Relaxed structures: Sc2GaAlN4

Films of Sc2GaAlN4 with (11-20) faces were cut to different thicknesses. Each has the bulk's composition, and bare surfaces. Indices refer to the conventional cell of the ordered crystal (P3m1). The in-plane lattice was held at the bulk's, and all atoms relaxed.

The (11-20) surface of Sc2GaAlN4 (P3m1), 5.0 Å film, relaxed in PBEsol (VASP):
24
Lattice="10.4996 0 0 0 5.7487 0 0 0 16.3179" pbc="T T F"
Sc 2.786 2.869 6.393
Sc 0.009 4.77 6.44
N 3.375 4.803 6.433
N 0.793 2.94 6.471
N 5.79 2.903 6.628
N 8.493 4.703 6.6
Ga 7.646 3.066 6.793
Al 5.139 4.614 6.783
N 5.804 0.008 8.159
Al 5.242 1.884 8.159
N 8.378 1.859 8.159
Sc 0.064 2.006 8.159
N 3.343 1.951 8.159
N 0.603 5.745 8.159
Sc 2.693 5.72 8.159
Ga 7.867 5.719 8.159
Ga 7.646 3.066 9.525
Al 5.139 4.614 9.535
N 5.79 2.903 9.69
N 8.493 4.703 9.718
N 0.793 2.94 9.847
Sc 2.786 2.869 9.925
Sc 0.009 4.77 9.878
N 3.375 4.803 9.885

The (11-20) surface of Sc2GaAlN4 (P3m1), 6.6 Å film, relaxed in PBEsol (VASP):
32
Lattice="10.4996 0 0 0 5.7487 0 0 0 17.9768" pbc="T T F"
Sc 2.797 2.861 6.35
N 0.802 2.933 6.447
Sc 0.038 4.769 6.412
N 3.366 4.791 6.421
N 5.807 2.933 6.696
N 8.543 4.676 6.688
Ga 7.648 3.073 6.907
Al 5.109 4.608 6.872
N 0.629 0.016 8.095
Al 5.249 1.886 8.148
Sc 0.017 1.987 8.087
N 3.36 1.952 8.102
Sc 2.704 5.744 8.115
Ga 7.819 5.73 8.115
N 5.788 0.008 8.18
N 8.365 1.854 8.176
N 5.788 2.882 9.797
N 8.365 4.729 9.801
Al 5.249 4.761 9.829
N 0.629 2.89 9.882
Sc 2.704 2.87 9.862
Ga 7.819 2.856 9.862
N 3.36 4.827 9.875
Sc 0.017 4.861 9.89
Ga 7.648 0.199 11.07
Al 5.109 1.734 11.105
N 5.807 0.059 11.281
N 8.543 1.802 11.289
N 0.802 0.058 11.529
Sc 0.038 1.895 11.565
N 3.366 1.916 11.556
Sc 2.797 5.735 11.627

The (11-20) surface of Sc2GaAlN4 (P3m1), 8.3 Å film, relaxed in PBEsol (VASP):
40
Lattice="10.4996 0 0 0 5.7487 0 0 0 19.6357" pbc="T T F"
Sc 2.807 2.867 6.311
N 0.807 2.944 6.396
Sc 0.022 4.773 6.382
N 3.401 4.787 6.391
N 5.822 2.924 6.731
N 8.544 4.681 6.722
Ga 7.657 3.073 6.933
Al 5.13 4.603 6.891
Sc 0.045 1.989 8.046
N 0.629 0.011 8.071
N 3.342 1.947 8.066
Sc 2.709 5.736 8.072
N 5.79 0.017 8.21
N 8.388 1.85 8.215
Al 5.233 1.889 8.192
Ga 7.81 5.73 8.176
N 5.742 2.846 9.818
Ga 7.761 2.838 9.818
N 0.653 2.901 9.818
Sc 2.745 2.885 9.818
N 8.302 4.748 9.818
N 3.39 4.833 9.818
Al 5.279 4.777 9.818
Sc 10.447 4.831 9.818
N 5.79 0.017 11.426
N 8.388 1.85 11.421
Al 5.233 1.889 11.443
Ga 7.81 5.73 11.46
N 0.629 0.011 11.565
N 3.342 1.947 11.57
Sc 0.045 1.989 11.589
Sc 2.709 5.736 11.563
Ga 7.657 3.073 12.703
Al 5.13 4.603 12.744
N 5.822 2.924 12.905
N 8.544 4.681 12.914
N 0.807 2.944 13.24
N 3.401 4.787 13.245
Sc 2.807 2.867 13.325
Sc 0.022 4.773 13.254
